Computed properties of KBaSeBr (P4/mmm)

This crystal was derived from KBaSeCl (P4/mmm) by replacing Cl by Br.

VASP relaxed the cell in r2SCAN, with PBE PAW potentials (K_sv, Se, Br, Ba_sv_GW), a 520 eV cutoff, Gaussian smearing of 0.02 eV. That geometry also served for the hybrid HSE06 (VASP).

Computing times, on virtual CPUs of a shared Intel Xeon server
Method | k-points | One run
r2SCAN (VASP) | 6×6×5 | not given
rSCAN (GPAW) | 6×6×5 | 2 min on 2 CPUs
rMS-RPBEl (VASP) | 6×6×5 | not given
M06-2X (VASP) | 4×4×3 | not given
HSE06 (VASP) | 4×4×3 | not given
HSE06+BSE (VASP) | 7×7×5 | not given
One run is the wall time to compute the 4-atom cell from scratch, at fixed geometry with those k-points, plus any analysis of its bands, orbitals and charges, which differs between methods. The time of a method with +BSE in its name includes its semilocal bands and screening, but not the run whose gap it borrows.

The formation energy's elemental references include the Br2 molecule. For the thermal conductivity, force constants were fitted to randomly displaced supercells, with k-meshes of their own, for the phonons' Boltzmann equation with three-phonon, four-phonon and isotope scattering. The crystal is perfect, ordered and at its 0 K volume, and conduction and scattering by electrons are left out. With r2SCAN or PBEsol, half of about 90 measured crystals came within a fifth and nine in ten within a factor of 2, not counting the softest and most anharmonic, for which no value is given. Where no program gave Born charges under r2SCAN, PBEsol's were used, which in eleven tests changed a value by up to 4%. A learned potential lacks long-range dipole forces, and is typically 10 to 25% from DFT.

The crystal is tetragonal (P4/mmm). Its primitive cell in POSCAR format:
KBaSeBr
1.0
4.6527 0 0
0 4.6527 0
0 0 6.6958
Br K Se Ba
1 1 1 1
Direct
0.5 0.5 0
0 0 0
0 0 0.5
0.5 0.5 0.5

Band gap (eV): r2SCAN gives 2.74, HSE06 gives 3.25
Formation energy (eV/atom): r2SCAN gives −2.181
Volume per atom (Å³): r2SCAN gives 36.24
Mean lattice thermal conductivity at 300 K (W/(m K)): r2SCAN gives 4.18

In r2SCAN the gap is direct; the valence edge is mainly Se p; the conduction edge is mainly Ba d. M06-2X typically makes a semiconductor's gap 2.3 eV too wide. The hybrid M06-2X in the program VASP disagrees on the band gap, giving 5.20 eV. The machine-learned potential PET-OMAD-S disagrees on the mean lattice thermal conductivity at 300 K, giving 2.99 W/(m K). Excitons were added by the Bethe-Salpeter equation (HSE06+BSE, in VASP), on r2SCAN bands moved rigidly to the gap of HSE06. In tests, such excitons' binding energies lay 10 to 90% above those of published calculations. The ions are held still. In a polar crystal their screening weakens the real binding, at times severalfold if it is well under 1 eV. The equation's k-mesh and limited bands can put its refractive index 5% off, or 10% near the absorption edge. HSE06's gap is often 1 to 3 eV too narrow in a wide-gap crystal, and about 1 eV in a thin film, which puts the excitons too low by as much, and an index up to 15% too high. In HSE06+BSE, the lowest direct exciton's binding energy is 0.62 eV, the lowest bright exciton's energy is 2.63 eV and the mean refractive index at 589 nm is 2.26. The binding energy counts from the smallest direct gap, and that exciton is bright.

At 0 K, r2SCAN finds no imaginary vibration at the zone centre.